Relaxed structures: Ga2Al3Sb5

In Ga2Al3Sb5, every Sb atom was replaced by P, As or Bi. Each began in the structure of Ga2Al3Sb5, and the atoms and the lattice relaxed within its symmetry.

Ga2Al3Sb5 (I-4m2), relaxed in vdW-DF3-opt1 (Quantum ESPRESSO):
{"group": "I-4m2", "cell": {"a": 4.36, "c": 30.696}, "sites": [["Al", "2a", 0, 0, 0], ["Al", "4e", 0, 0, 0.3993], ["Ga", "4e", 0, 0, 0.2006], ["Sb", "2c", 0, 0.5, 0.25], ["Sb", "4f", 0, 0.5, 0.0503], ["Sb", "4f", 0, 0.5, 0.6509]]}

Ga2Al3Sb5 (I-4m2), relaxed in LDA (VASP):
{"group": "I-4m2", "cell": {"a": 4.321, "c": 30.429}, "sites": [["Al", "2b", 0, 0, 0.5], ["Al", "4e", 0, 0, 0.1009], ["Ga", "4e", 0, 0, 0.2993], ["Sb", "2d", 0, 0.5, 0.75], ["Sb", "4f", 0, 0.5, 0.1513], ["Sb", "4f", 0, 0.5, 0.5505]]}

Ga2Al3Sb5 (I-4m2), relaxed in r2SCAN+SOC (our DFT code):
{"group": "I-4m2", "cell": {"a": 4.36, "c": 30.741}, "sites": [["Al", "2a", 0, 0, 0], ["Al", "4e", 0, 0, 0.3994], ["Ga", "4e", 0, 0, 0.2005], ["Sb", "2c", 0, 0.5, 0.25], ["Sb", "4f", 0, 0.5, 0.0503], ["Sb", "4f", 0, 0.5, 0.6507]]}

Ga2Al3Sb5 (I-4m2), relaxed in HISS (our DFT code):
{"group": "I-4m2", "cell": {"a": 4.331, "c": 30.643}, "sites": [["Al", "2a", 0, 0, 0], ["Al", "4e", 0, 0, 0.3994], ["Ga", "4e", 0, 0, 0.2005], ["Sb", "2c", 0, 0.5, 0.25], ["Sb", "4f", 0, 0.5, 0.0503], ["Sb", "4f", 0, 0.5, 0.6509]]}

Ga2Al3P5 (I-4m2), relaxed in r2SCAN (our DFT code):
{"group": "I-4m2", "cell": {"a": 3.868, "c": 27.327}, "sites": [["Al", "2a", 0, 0, 0], ["Al", "4e", 0, 0, 0.3996], ["Ga", "4e", 0, 0, 0.2003], ["P", "2c", 0, 0.5, 0.25], ["P", "4f", 0, 0.5, 0.0502], ["P", "4f", 0, 0.5, 0.6503]]}

Ga2Al3P5 (I-4m2), relaxed in PBEsol (our DFT code):
{"group": "I-4m2", "cell": {"a": 3.861, "c": 27.274}, "sites": [["Al", "2a", 0, 0, 0], ["Al", "4e", 0, 0, 0.3996], ["Ga", "4e", 0, 0, 0.2003], ["P", "2c", 0, 0.5, 0.25], ["P", "4f", 0, 0.5, 0.0502], ["P", "4f", 0, 0.5, 0.6505]]}

Ga2Al3P5 (I-4m2), relaxed in LDA (VASP):
{"group": "I-4m2", "cell": {"a": 3.837, "c": 27.109}, "sites": [["Al", "2b", 0, 0, 0.5], ["Al", "4e", 0, 0, 0.1006], ["Ga", "4e", 0, 0, 0.2995], ["P", "2d", 0, 0.5, 0.75], ["P", "4f", 0, 0.5, 0.1508], ["P", "4f", 0, 0.5, 0.5503]]}

Ga2Al3P5 (I-4m2), relaxed in r2SCAN+SOC (our DFT code):
{"group": "I-4m2", "cell": {"a": 3.868, "c": 27.326}, "sites": [["Al", "2a", 0, 0, 0], ["Al", "4e", 0, 0, 0.3996], ["Ga", "4e", 0, 0, 0.2003], ["P", "2c", 0, 0.5, 0.25], ["P", "4f", 0, 0.5, 0.0502], ["P", "4f", 0, 0.5, 0.6503]]}

Ga2Al3P5 (I-4m2), relaxed in HISS (our DFT code):
{"group": "I-4m2", "cell": {"a": 3.851, "c": 27.242}, "sites": [["Al", "2a", 0, 0, 0], ["Al", "4e", 0, 0, 0.3996], ["Ga", "4e", 0, 0, 0.2003], ["P", "2c", 0, 0.5, 0.25], ["P", "4f", 0, 0.5, 0.0502], ["P", "4f", 0, 0.5, 0.6504]]}

Ga2Al3P5 (I-4m2), relaxed in HSE06 (our DFT code):
{"group": "I-4m2", "cell": {"a": 3.87, "c": 27.353}, "sites": [["Al", "2b", 0, 0, 0.5], ["Al", "4e", 0, 0, 0.1001], ["Ga", "4e", 0, 0, 0.2999], ["P", "2d", 0, 0.5, 0.75], ["P", "4f", 0, 0.5, 0.15], ["P", "4f", 0, 0.5, 0.5501]]}

Ga2Al3As5 (I-4m2), relaxed in r2SCAN (our DFT code):
{"group": "I-4m2", "cell": {"a": 4.014, "c": 28.345}, "sites": [["Al", "2a", 0, 0, 0], ["Al", "4e", 0, 0, 0.3998], ["As", "2c", 0, 0.5, 0.25], ["As", "4f", 0, 0.5, 0.0501], ["As", "4f", 0, 0.5, 0.65], ["Ga", "4e", 0, 0, 0.2001]]}

Ga2Al3As5 (I-4m2), relaxed in PBEsol (our DFT code):
{"group": "I-4m2", "cell": {"a": 4.011, "c": 28.312}, "sites": [["Al", "2a", 0, 0, 0], ["Al", "4e", 0, 0, 0.3998], ["As", "2c", 0, 0.5, 0.25], ["As", "4f", 0, 0.5, 0.0501], ["As", "4f", 0, 0.5, 0.6502], ["Ga", "4e", 0, 0, 0.2002]]}

Ga2Al3As5 (I-4m2), relaxed in LDA (VASP):
{"group": "I-4m2", "cell": {"a": 3.985, "c": 28.133}, "sites": [["Al", "2a", 0, 0, 0], ["Al", "4e", 0, 0, 0.3995], ["As", "2c", 0, 0.5, 0.25], ["As", "4f", 0, 0.5, 0.0502], ["As", "4f", 0, 0.5, 0.6505], ["Ga", "4e", 0, 0, 0.2004]]}

Ga2Al3As5 (I-4m2), relaxed in r2SCAN+SOC (our DFT code):
{"group": "I-4m2", "cell": {"a": 4.014, "c": 28.344}, "sites": [["Al", "2b", 0, 0, 0.5], ["Al", "4e", 0, 0, 0.1002], ["As", "2d", 0, 0.5, 0.75], ["As", "4f", 0, 0.5, 0.15], ["As", "4f", 0, 0.5, 0.5501], ["Ga", "4e", 0, 0, 0.2999]]}

Ga2Al3As5 (I-4m2), relaxed in HISS (our DFT code):
{"group": "I-4m2", "cell": {"a": 3.996, "c": 28.263}, "sites": [["Al", "2b", 0, 0, 0.5], ["Al", "4e", 0, 0, 0.1003], ["As", "2d", 0, 0.5, 0.75], ["As", "4f", 0, 0.5, 0.1502], ["As", "4f", 0, 0.5, 0.5501], ["Ga", "4e", 0, 0, 0.2998]]}

Ga2Al3As5 (I-4m2), relaxed in HSE06 (our DFT code):
{"group": "I-4m2", "cell": {"a": 4.019, "c": 28.402}, "sites": [["Al", "2b", 0, 0, 0.5], ["Al", "4e", 0, 0, 0.1], ["As", "2d", 0, 0.5, 0.75], ["As", "4f", 0, 0.5, 0.1499], ["As", "4f", 0, 0.5, 0.55], ["Ga", "4e", 0, 0, 0.3]]}

Ga2Al3Bi5 (I-4m2), relaxed in PBEsol (our DFT code):
{"group": "I-4m2", "cell": {"a": 4.502, "c": 31.495}, "sites": [["Al", "2a", 0, 0, 0], ["Al", "4e", 0, 0, 0.3996], ["Bi", "2c", 0, 0.5, 0.25], ["Bi", "4f", 0, 0.5, 0.0502], ["Bi", "4f", 0, 0.5, 0.6505], ["Ga", "4e", 0, 0, 0.2003]]}

Ga2Al3Bi5 (I-4m2), relaxed in vdW-DF3-opt1 (Quantum ESPRESSO):
{"group": "I-4m2", "cell": {"a": 4.519, "c": 31.609}, "sites": [["Al", "2b", 0, 0, 0.5], ["Al", "4e", 0, 0, 0.1004], ["Bi", "2d", 0, 0.5, 0.75], ["Bi", "4f", 0, 0.5, 0.1506], ["Bi", "4f", 0, 0.5, 0.5502], ["Ga", "4e", 0, 0, 0.2996]]}

Ga2Al3Bi5 (I-4m2), relaxed in LDA (VASP):
{"group": "I-4m2", "cell": {"a": 4.463, "c": 31.222}, "sites": [["Al", "2a", 0, 0, 0], ["Al", "4e", 0, 0, 0.3995], ["Bi", "2c", 0, 0.5, 0.25], ["Bi", "4f", 0, 0.5, 0.0503], ["Bi", "4f", 0, 0.5, 0.6508], ["Ga", "4e", 0, 0, 0.2005]]}

Ga2Al3Bi5 (I-4m2), relaxed in r2SCAN+SOC (our DFT code):
{"group": "I-4m2", "cell": {"a": 4.515, "c": 31.8}, "sites": [["Al", "2b", 0, 0, 0.5], ["Al", "4e", 0, 0, 0.1001], ["Bi", "2d", 0, 0.5, 0.75], ["Bi", "4f", 0, 0.5, 0.1501], ["Bi", "4f", 0, 0.5, 0.5501], ["Ga", "4e", 0, 0, 0.2999]]}

Ga2Al3Bi5 (I-4m2), relaxed in HISS (our DFT code):
{"group": "I-4m2", "cell": {"a": 4.469, "c": 31.521}, "sites": [["Al", "2a", 0, 0, 0], ["Al", "4e", 0, 0, 0.3997], ["Bi", "2c", 0, 0.5, 0.25], ["Bi", "4f", 0, 0.5, 0.0501], ["Bi", "4f", 0, 0.5, 0.6504], ["Ga", "4e", 0, 0, 0.2003]]}

Ga2Al3Bi5 (I-4m2), relaxed in HSE06 (our DFT code):
{"group": "I-4m2", "cell": {"a": 4.499, "c": 31.696}, "sites": [["Al", "2a", 0, 0, 0], ["Al", "4e", 0, 0, 0.3999], ["Bi", "2c", 0, 0.5, 0.25], ["Bi", "4f", 0, 0.5, 0.05], ["Bi", "4f", 0, 0.5, 0.6501], ["Ga", "4e", 0, 0, 0.2001]]}

Ga2Al3Bi5 (I-4m2), held on the lattice of Ga2Al3Sb5, relaxed in r2SCAN (our DFT code):
{"group": "I-4m2", "cell": {"a": 4.36, "c": 30.741}, "sites": [["Al", "2a", 0, 0, 0], ["Al", "4e", 0, 0, 0.3996], ["Bi", "2c", 0, 0.5, 0.25], ["Bi", "4f", 0, 0.5, 0.0502], ["Bi", "4f", 0, 0.5, 0.6504], ["Ga", "4e", 0, 0, 0.2003]]}

Ga2Al3Bi5 (I-4m2), held on the lattice of Ga2Al3Sb5, relaxed in PBEsol (our DFT code):
{"group": "I-4m2", "cell": {"a": 4.347, "c": 30.61}, "sites": [["Al", "2a", 0, 0, 0], ["Al", "4e", 0, 0, 0.3996], ["Bi", "2c", 0, 0.5, 0.25], ["Bi", "4f", 0, 0.5, 0.0502], ["Bi", "4f", 0, 0.5, 0.6506], ["Ga", "4e", 0, 0, 0.2004]]}

Ga2Al3Bi5 (I-4m2), held on the lattice of Ga2Al3Sb5, relaxed in LDA (VASP):
{"group": "I-4m2", "cell": {"a": 4.321, "c": 30.43}, "sites": [["Al", "2a", 0, 0, 0], ["Al", "4e", 0, 0, 0.3995], ["Bi", "2c", 0, 0.5, 0.25], ["Bi", "4f", 0, 0.5, 0.0503], ["Bi", "4f", 0, 0.5, 0.6508], ["Ga", "4e", 0, 0, 0.2005]]}

Ga2Al3Bi5 (I-4m2), held on the lattice of Ga2Al3Sb5, relaxed in r2SCAN+SOC (our DFT code):
{"group": "I-4m2", "cell": {"a": 4.36, "c": 30.741}, "sites": [["Al", "2b", 0, 0, 0.5], ["Al", "4e", 0, 0, 0.1002], ["Bi", "2d", 0, 0.5, 0.75], ["Bi", "4f", 0, 0.5, 0.1503], ["Bi", "4f", 0, 0.5, 0.5501], ["Ga", "4e", 0, 0, 0.2998]]}

Ga2Al3Bi5 (I-4m2), held on the lattice of Ga2Al3Sb5, relaxed in HISS (our DFT code):
{"group": "I-4m2", "cell": {"a": 4.332, "c": 30.641}, "sites": [["Al", "2a", 0, 0, 0], ["Al", "4e", 0, 0, 0.3996], ["Bi", "2c", 0, 0.5, 0.25], ["Bi", "4f", 0, 0.5, 0.0502], ["Bi", "4f", 0, 0.5, 0.6505], ["Ga", "4e", 0, 0, 0.2003]]}

Ga2Al3Bi5 (I-4m2), held on the lattice of Ga2Al3Sb5, relaxed in HSE06 (our DFT code):
{"group": "I-4m2", "cell": {"a": 4.355, "c": 30.783}, "sites": [["Al", "2a", 0, 0, 0], ["Al", "4e", 0, 0, 0.3998], ["Bi", "2c", 0, 0.5, 0.25], ["Bi", "4f", 0, 0.5, 0.0501], ["Bi", "4f", 0, 0.5, 0.6502], ["Ga", "4e", 0, 0, 0.2002]]}
